Pb5S2Se2Te (R-3m)

Pb5S2Se2Te was built from Ge5S2Se2Te (R-3m; itself made from GeSe by substitution) by replacing Ge by Pb.

Method
The geometry is from PBEsol (VASP, 500 eV cutoff) under symmetry constraints. Values from the machine-learned potential PET-OMat-S follow a separate relaxation.

Computing times, on virtual CPUs of a shared server
Method | k-points | One run
PBEsol (VASP) | 7×7×7 | 4.9 min on 2 CPUs
PET-OMat-S | n/a | under 1 s on 1 CPU
One run is the wall time to compute the 10-atom cell from scratch, at fixed geometry with those k-points, plus any analysis of its bands, orbitals and charges, which differs between methods.

Spin-orbit coupling is left out of the properties listed below, though the crystal holds Pb and Te. The formation energy's elemental references include the S8 molecule.

Structure
The crystal is trigonal, R-3m (No. 166, hexagonal axes), with a = 4.304 Å, c = 52.699 Å. Its sites are S 6c (0, 0, 0.3022); Pb 3a (0, 0, 0), 6c (0, 0, 0.3953), 6c (0, 0, 0.2045); Se 6c (0, 0, 0.0957); Te 3b (0, 0, 1/2).

Stability
At 0 K, PET-OMat-S finds no imaginary vibration in a supercell of 40 atoms.

Properties
Property | PBEsol | PET-OMat-S
Band gap (eV) | 0.27 | n/a
Formation energy (eV/atom) | −0.502 | −0.520
Volume per atom (Å³) | 28.19 | 29.80
Bulk modulus (GPa) | n/a | 45

The PBEsol gap is so narrow that the bands may be crossed or inverted.